Relaxed structures: TiSn2S4Se2

Sheets with different numbers of layers were taken from layered TiSn2S4Se2, stacked as in the bulk. Each sheet stands free in vacuum, and its atoms and in-plane lattice relaxed.

TiSn2S4Se2 (Cm), relaxed in r2SCAN+rVV10 (VASP):
{"group": "Cm", "cell": {"a": 13.458, "b": 3.641, "c": 8.852, "beta": 106.17}, "sites": [["S", "2a", 0.1387, 0.5, 0.0433], ["S", "2a", 0.1947, 0.5, 0.6193], ["S", "2a", 0.2962, 0, 0.3571], ["S", "2a", 0.3581, 0, 0.9669], ["Se", "2a", 0.0305, 0, 0.3168], ["Se", "2a", 0.4796, 0.5, 0.6956], ["Sn", "2a", 0.3306, 0, 0.6662], ["Sn", "2a", 0.4976, 0.5, 0.0096], ["Ti", "2a", 0.174, 0.5, 0.3252]]}

TiSn2S4Se2 (Cm), relaxed in LDA (CP2K):
{"group": "Cm", "cell": {"a": 12.866, "b": 3.602, "c": 8.598, "beta": 103.83}, "sites": [["S", "2a", 0.1431, 0.5, 0.0401], ["S", "2a", 0.1897, 0.5, 0.6173], ["S", "2a", 0.3008, 0, 0.3498], ["S", "2a", 0.3512, 0, 0.972], ["Se", "2a", 0.0286, 0, 0.324], ["Se", "2a", 0.4841, 0.5, 0.6947], ["Sn", "2a", 0.33, 0, 0.6675], ["Sn", "2a", 0.4954, 0.5, 0.0142], ["Ti", "2a", 0.1771, 0.5, 0.3205]]}

A sheet of TiSn2S4Se2 (Cm), 1 layer, relaxed in PBE+D3(BJ) (GPAW):
9
Lattice="9.6569 0.0001 0 -0.683 3.567 0 0 0 16.139" pbc="T T F"
Se 6.914 3.173 6.512
S 4.045 0.774 6.619
S 0.74 1.991 6.649
Ti 2.751 2.376 7.865
Sn 0.056 0.011 8.201
Sn 6.189 1.185 8.163
S 4.692 2.747 9.486
Se 2.239 0.429 9.605
S 8.269 1.583 9.642

A sheet of TiSn2S4Se2 (Cm), 1 layer, relaxed in r2SCAN+rVV10 (VASP):
9
Lattice="9.6683 0.0007 0 -0.6836 3.5702 0 0 0 16.139" pbc="T T F"
Se 6.913 3.174 6.493
S 4.032 0.772 6.668
S 0.757 1.996 6.672
Ti 2.764 2.38 7.953
Sn 6.194 1.186 8.118
Sn 0.048 0.009 8.159
S 4.75 2.76 9.476
Se 2.202 0.422 9.622
S 8.279 1.585 9.582

A sheet of TiSn2S4Se2 (Cm), 1 layer, relaxed in LDA (CP2K):
9
Lattice="9.5363 -0.0012 0 -0.675 3.5251 0 0 0 16.139" pbc="T T F"
S 3.992 0.764 6.623
Se 6.832 3.135 6.558
S 0.723 1.966 6.665
Ti 2.712 2.347 7.834
Sn 0.064 0.012 8.222
Sn 6.115 1.171 8.177
S 4.612 2.71 9.458
Se 2.227 0.426 9.569
S 8.168 1.564 9.637

A sheet of TiSn2S4Se2 (Cm), 2 layers, relaxed in PBE+D3(BJ) (GPAW):
18
Lattice="9.6605 0.0008 0 -0.683 3.5671 0 0 0 21.9606" pbc="T T F"
Se 6.919 3.174 6.461
S 4.035 0.773 6.633
S 0.774 1.997 6.633
Ti 2.773 2.38 7.917
Sn 0.066 0.013 8.146
Sn 6.206 1.188 8.113
S 4.742 2.757 9.47
Se 2.228 0.427 9.612
S 8.288 1.587 9.59
Se 4.284 0.82 12.363
S 0.708 1.984 12.452
S 7.058 3.2 12.491
Ti 0.087 0.017 13.684
Sn 2.855 2.396 14.002
Sn 6.383 1.222 14.066
S 2.034 0.389 15.312
Se 8.57 1.641 15.441
S 4.928 2.792 15.496

A sheet of TiSn2S4Se2 (Cm), 2 layers, relaxed in r2SCAN+rVV10 (VASP):
18
Lattice="9.6749 0.0013 0 -0.6838 3.5715 0 0 0 21.9606" pbc="T T F"
Se 6.908 3.174 6.351
S 4.015 0.769 6.582
S 0.773 1.999 6.564
Ti 2.773 2.382 7.903
Sn 0.041 0.008 8.015
Sn 6.194 1.186 7.975
S 8.28 1.585 9.443
S 4.778 2.766 9.366
Se 2.179 0.417 9.532
Se 4.289 0.821 12.44
S 0.71 1.987 12.592
S 7.1 3.211 12.602
Ti 0.115 0.022 13.863
Sn 6.4 1.225 14.11
Sn 2.874 2.402 14.061
S 2.102 0.402 15.403
Se 8.559 1.639 15.549
S 4.957 2.8 15.528

A sheet of TiSn2S4Se2 (Cm), 2 layers, relaxed in LDA (CP2K):
18
Lattice="9.5692 0.0043 0 -0.6753 3.5267 0 0 0 21.9606" pbc="T T F"
Se 6.849 3.139 6.576
S 3.982 0.762 6.705
S 0.751 1.972 6.726
Ti 2.734 2.351 7.95
Sn 0.057 0.011 8.24
Sn 6.138 1.175 8.192
S 4.662 2.721 9.512
Se 2.206 0.422 9.648
S 8.192 1.568 9.661
Se 4.261 0.816 12.32
S 0.693 1.961 12.387
S 7.013 3.171 12.441
Ti 0.105 0.02 13.609
Sn 2.848 2.373 13.93
Sn 6.347 1.215 14.007
S 2.014 0.386 15.212
Se 8.509 1.629 15.355
S 4.896 2.766 15.408
